Relaxed structures: Ga8Se3S5

One point defect at a time was put into Ga8Se3S5: S vacancy (site 2 of 5); Se-on-S antisite (site 3 of 5); S-on-Se antisite (site 3 of 3). The perfect cell has 48 atoms. Its lattice was held, and the atoms relaxed.

Ga8Se3S5 (P3m1), relaxed in HSE06+D3 (VASP):
{"group": "P3m1", "cell": {"a": 3.646, "c": 32.062}, "sites": [["Ga", "1a", 0, 0, 0.336], ["Ga", "1a", 0, 0, 0.4126], ["Ga", "1a", 0, 0, 0.84], ["Ga", "1a", 0, 0, 0.9163], ["Ga", "1c", "2/3", "1/3", 0.0842], ["Ga", "1c", "2/3", "1/3", 0.1606], ["Ga", "1c", "2/3", "1/3", 0.5882], ["Ga", "1c", "2/3", "1/3", 0.6646], ["S", "1a", 0, 0, 0.052], ["S", "1a", 0, 0, 0.6969], ["S", "1c", "2/3", "1/3", 0.3038], ["S", "1c", "2/3", "1/3", 0.4449], ["S", "1c", "2/3", "1/3", 0.9486], ["Se", "1a", 0, 0, 0.1982], ["Se", "1a", 0, 0, 0.5506], ["Se", "1c", "2/3", "1/3", 0.8024]]}

A neutral S vacancy (site 2 of 5) in Ga8Se3S5 (P3m1), 48-atom cell, relaxed in HSE06+D3 (VASP):
{"group": "P31m", "cell": {"a": 6.315, "c": 32.062}, "sites": [["Ga", "1a", 0, 0, 0.0816], ["Ga", "1a", 0, 0, 0.1579], ["Ga", "1a", 0, 0, 0.5882], ["Ga", "1a", 0, 0, 0.6649], ["Ga", "2b", "1/3", "2/3", 0.0809], ["Ga", "2b", "1/3", "2/3", 0.1574], ["Ga", "2b", "1/3", "2/3", 0.5882], ["Ga", "2b", "1/3", "2/3", 0.6648], ["Ga", "3c", 0, 0.2953, 0.9194], ["Ga", "3c", 0, 0.3181, 0.8423], ["Ga", "3c", 0, 0.3333, 0.411], ["Ga", "3c", 0, 0.3333, 0.3346], ["S", "1a", 0, 0, 0.3022], ["S", "2b", "1/3", "2/3", 0.3022], ["S", "2b", "1/3", "2/3", 0.9478], ["S", "3c", 0, 0.3318, 0.0488], ["S", "3c", 0, 0.3332, 0.5558], ["S", "3c", 0, 0.3337, 0.6971], ["Se", "1a", 0, 0, 0.4486], ["Se", "1a", 0, 0, 0.7997], ["Se", "2b", "1/3", "2/3", 0.4486], ["Se", "2b", "1/3", "2/3", 0.8072], ["Se", "3c", 0, 0.3341, 0.1951]]}

A neutral S vacancy (site 2 of 5) in Ga8Se3S5 (P3m1), 48-atom cell, relaxed in rVV10 (our DFT code):
{"group": "P31m", "cell": {"a": 6.451, "c": 31.513}, "sites": [["Ga", "1a", 0, 0, 0.0806], ["Ga", "1a", 0, 0, 0.1591], ["Ga", "1a", 0, 0, 0.5872], ["Ga", "1a", 0, 0, 0.6661], ["Ga", "2b", "1/3", "2/3", 0.0794], ["Ga", "2b", "1/3", "2/3", 0.1582], ["Ga", "2b", "1/3", "2/3", 0.587], ["Ga", "2b", "1/3", "2/3", 0.6659], ["Ga", "3c", 0, 0.2962, 0.9212], ["Ga", "3c", 0, 0.319, 0.8414], ["Ga", "3c", 0, 0.3333, 0.4122], ["Ga", "3c", 0, 0.3333, 0.3335], ["S", "1a", 0, 0, 0.2999], ["S", "2b", "1/3", "2/3", 0.2999], ["S", "2b", "1/3", "2/3", 0.9503], ["S", "3c", 0, 0.3309, 0.0462], ["S", "3c", 0, 0.3331, 0.5535], ["S", "3c", 0, 0.3339, 0.6994], ["Se", "1a", 0, 0, 0.4513], ["Se", "1a", 0, 0, 0.7973], ["Se", "2b", "1/3", "2/3", 0.4512], ["Se", "2b", "1/3", "2/3", 0.8047], ["Se", "3c", 0, 0.3345, 0.1975]]}

A neutral S vacancy (site 2 of 5) in Ga8Se3S5 (P3m1), 48-atom cell, relaxed in r2SCAN+D3(BJ) (our DFT code):
{"group": "P31m", "cell": {"a": 6.313, "c": 31.52}, "sites": [["Ga", "1a", 0, 0, 0.0812], ["Ga", "1a", 0, 0, 0.1583], ["Ga", "1a", 0, 0, 0.5879], ["Ga", "1a", 0, 0, 0.6653], ["Ga", "2b", "1/3", "2/3", 0.0803], ["Ga", "2b", "1/3", "2/3", 0.1576], ["Ga", "2b", "1/3", "2/3", 0.5878], ["Ga", "2b", "1/3", "2/3", 0.6652], ["Ga", "3c", 0, 0.2947, 0.9201], ["Ga", "3c", 0, 0.3181, 0.8422], ["Ga", "3c", 0, 0.3333, 0.4114], ["Ga", "3c", 0, 0.3333, 0.3342], ["S", "1a", 0, 0, 0.3012], ["S", "2b", "1/3", "2/3", 0.3012], ["S", "2b", "1/3", "2/3", 0.9487], ["S", "3c", 0, 0.3314, 0.0476], ["S", "3c", 0, 0.3332, 0.5548], ["S", "3c", 0, 0.3338, 0.6981], ["Se", "1a", 0, 0, 0.4496], ["Se", "1a", 0, 0, 0.799], ["Se", "2b", "1/3", "2/3", 0.4496], ["Se", "2b", "1/3", "2/3", 0.8066], ["Se", "3c", 0, 0.3343, 0.196]]}

A neutral Se-on-S antisite (site 3 of 5) in Ga8Se3S5 (P3m1), 48-atom cell, relaxed in HSE06+D3 (VASP):
{"group": "P31m", "cell": {"a": 6.315, "c": 32.062}, "sites": [["Ga", "1a", 0, 0, 0.3352], ["Ga", "1a", 0, 0, 0.4116], ["Ga", "1a", 0, 0, 0.8401], ["Ga", "1a", 0, 0, 0.9165], ["Ga", "2b", "1/3", "2/3", 0.3352], ["Ga", "2b", "1/3", "2/3", 0.4116], ["Ga", "2b", "1/3", "2/3", 0.8402], ["Ga", "2b", "1/3", "2/3", 0.9165], ["Ga", "3c", 0, 0.66, 0.6626], ["Ga", "3c", 0, 0.6651, 0.5861], ["Ga", "3c", 0, 0.6667, 0.1604], ["Ga", "3c", 0, "2/3", 0.084], ["S", "1a", 0, 0, 0.0517], ["S", "1a", 0, 0, 0.5545], ["S", "2b", "1/3", "2/3", 0.0517], ["S", "2b", "1/3", "2/3", 0.5536], ["S", "2b", "1/3", "2/3", 0.6953], ["S", "3c", 0, 0.6666, 0.3029], ["S", "3c", 0, 0.6668, 0.9487], ["Se", "1a", 0, 0, 0.1979], ["Se", "1a", 0, 0, 0.6993], ["Se", "2b", "1/3", "2/3", 0.1979], ["Se", "3c", 0, 0.6663, 0.8026], ["Se", "3c", 0, 0.6667, 0.4491]]}

A neutral Se-on-S antisite (site 3 of 5) in Ga8Se3S5 (P3m1), 48-atom cell, relaxed in rVV10 (our DFT code):
{"group": "P31m", "cell": {"a": 6.451, "c": 31.513}, "sites": [["Ga", "1a", 0, 0, 0.334], ["Ga", "1a", 0, 0, 0.4125], ["Ga", "1a", 0, 0, 0.8392], ["Ga", "1a", 0, 0, 0.9178], ["Ga", "2b", "1/3", "2/3", 0.334], ["Ga", "2b", "1/3", "2/3", 0.4125], ["Ga", "2b", "1/3", "2/3", 0.8394], ["Ga", "2b", "1/3", "2/3", 0.918], ["Ga", "3c", 0, 0.66, 0.6638], ["Ga", "3c", 0, 0.665, 0.5852], ["Ga", "3c", 0, 0.6667, 0.1611], ["Ga", "3c", 0, 0.6667, 0.0826], ["S", "1a", 0, 0, 0.0491], ["S", "1a", 0, 0, 0.5523], ["S", "2b", "1/3", "2/3", 0.0491], ["S", "2b", "1/3", "2/3", 0.5514], ["S", "2b", "1/3", "2/3", 0.6976], ["S", "3c", 0, 0.6667, 0.3005], ["S", "3c", 0, 0.6669, 0.9512], ["Se", "1a", 0, 0, 0.2001], ["Se", "1a", 0, 0, 0.7021], ["Se", "2b", "1/3", "2/3", 0.2001], ["Se", "3c", 0, 0.666, 0.8003], ["Se", "3c", 0, 0.6667, 0.4515]]}

A neutral Se-on-S antisite (site 3 of 5) in Ga8Se3S5 (P3m1), 48-atom cell, relaxed in r2SCAN+D3(BJ) (our DFT code):
{"group": "P31m", "cell": {"a": 6.313, "c": 31.52}, "sites": [["Ga", "1a", 0, 0, 0.3349], ["Ga", "1a", 0, 0, 0.4119], ["Ga", "1a", 0, 0, 0.8398], ["Ga", "1a", 0, 0, 0.9169], ["Ga", "2b", "1/3", "2/3", 0.3349], ["Ga", "2b", "1/3", "2/3", 0.412], ["Ga", "2b", "1/3", "2/3", 0.84], ["Ga", "2b", "1/3", "2/3", 0.917], ["Ga", "3c", 0, 0.6598, 0.663], ["Ga", "3c", 0, 0.6649, 0.5858], ["Ga", "3c", 0, 0.6667, 0.1606], ["Ga", "3c", 0, 0.6667, 0.0835], ["S", "1a", 0, 0, 0.0505], ["S", "1a", 0, 0, 0.5536], ["S", "2b", "1/3", "2/3", 0.0505], ["S", "2b", "1/3", "2/3", 0.5526], ["S", "2b", "1/3", "2/3", 0.6963], ["S", "3c", 0, 0.6666, 0.3019], ["S", "3c", 0, 0.6668, 0.9498], ["Se", "1a", 0, 0, 0.1987], ["Se", "1a", 0, 0, 0.7003], ["Se", "2b", "1/3", "2/3", 0.1987], ["Se", "3c", 0, 0.6661, 0.8017], ["Se", "3c", 0, 0.6668, 0.4501]]}

A neutral S-on-Se antisite (site 3 of 3) in Ga8Se3S5 (P3m1), 48-atom cell, relaxed in HSE06+D3 (VASP):
{"group": "P31m", "cell": {"a": 6.315, "c": 32.062}, "sites": [["Ga", "1a", 0, 0, 0.3348], ["Ga", "1a", 0, 0, 0.4112], ["Ga", "1a", 0, 0, 0.8396], ["Ga", "1a", 0, 0, 0.916], ["Ga", "2b", "1/3", "2/3", 0.3348], ["Ga", "2b", "1/3", "2/3", 0.4112], ["Ga", "2b", "1/3", "2/3", 0.8396], ["Ga", "2b", "1/3", "2/3", 0.916], ["Ga", "3c", 0, 0.6667, 0.5871], ["Ga", "3c", 0, 0.6667, 0.6637], ["Ga", "3c", 0, 0.6681, 0.0846], ["Ga", "3c", 0, 0.6733, 0.1611], ["S", "1a", 0, 0, 0.0518], ["S", "1a", 0, 0, 0.1942], ["S", "1a", 0, 0, 0.5548], ["S", "1a", 0, 0, 0.696], ["S", "2b", "1/3", "2/3", 0.0526], ["S", "2b", "1/3", "2/3", 0.5548], ["S", "2b", "1/3", "2/3", 0.696], ["S", "3c", 0, 0.6666, 0.9483], ["S", "3c", 0, 0.6668, 0.3025], ["Se", "2b", "1/3", "2/3", 0.1983], ["Se", "3c", 0, 0.6666, 0.4488], ["Se", "3c", 0, 0.6667, 0.802]]}

A neutral S-on-Se antisite (site 3 of 3) in Ga8Se3S5 (P3m1), 48-atom cell, relaxed in rVV10 (our DFT code):
{"group": "P31m", "cell": {"a": 6.451, "c": 31.513}, "sites": [["Ga", "1a", 0, 0, 0.3337], ["Ga", "1a", 0, 0, 0.4123], ["Ga", "1a", 0, 0, 0.8387], ["Ga", "1a", 0, 0, 0.9173], ["Ga", "2b", "1/3", "2/3", 0.3337], ["Ga", "2b", "1/3", "2/3", 0.4123], ["Ga", "2b", "1/3", "2/3", 0.8387], ["Ga", "2b", "1/3", "2/3", 0.9173], ["Ga", "3c", 0, 0.6667, 0.5861], ["Ga", "3c", 0, 0.6667, 0.6649], ["Ga", "3c", 0, 0.6681, 0.0832], ["Ga", "3c", 0, 0.6733, 0.1619], ["S", "1a", 0, 0, 0.0492], ["S", "1a", 0, 0, 0.1961], ["S", "1a", 0, 0, 0.5526], ["S", "1a", 0, 0, 0.6984], ["S", "2b", "1/3", "2/3", 0.0501], ["S", "2b", "1/3", "2/3", 0.5526], ["S", "2b", "1/3", "2/3", 0.6984], ["S", "3c", 0, 0.6666, 0.9507], ["S", "3c", 0, 0.6669, 0.3002], ["Se", "2b", "1/3", "2/3", 0.2006], ["Se", "3c", 0, 0.6666, 0.4514], ["Se", "3c", 0, 0.6667, 0.7996]]}

A neutral S-on-Se antisite (site 3 of 3) in Ga8Se3S5 (P3m1), 48-atom cell, relaxed in r2SCAN+D3(BJ) (our DFT code):
{"group": "P31m", "cell": {"a": 6.313, "c": 31.52}, "sites": [["Ga", "1a", 0, 0, 0.3345], ["Ga", "1a", 0, 0, 0.4116], ["Ga", "1a", 0, 0, 0.8394], ["Ga", "1a", 0, 0, 0.9166], ["Ga", "2b", "1/3", "2/3", 0.3344], ["Ga", "2b", "1/3", "2/3", 0.4116], ["Ga", "2b", "1/3", "2/3", 0.8394], ["Ga", "2b", "1/3", "2/3", 0.9166], ["Ga", "3c", 0, 0.6667, 0.5868], ["Ga", "3c", 0, 0.6667, 0.6641], ["Ga", "3c", 0, 0.6682, 0.0841], ["Ga", "3c", 0, 0.6733, 0.1613], ["S", "1a", 0, 0, 0.0506], ["S", "1a", 0, 0, 0.1951], ["S", "1a", 0, 0, 0.5538], ["S", "1a", 0, 0, 0.697], ["S", "2b", "1/3", "2/3", 0.0515], ["S", "2b", "1/3", "2/3", 0.5538], ["S", "2b", "1/3", "2/3", 0.697], ["S", "3c", 0, 0.6666, 0.9494], ["S", "3c", 0, 0.667, 0.3015], ["Se", "2b", "1/3", "2/3", 0.1991], ["Se", "3c", 0, 0.6666, 0.4498], ["Se", "3c", 0, 0.6667, 0.8012]]}
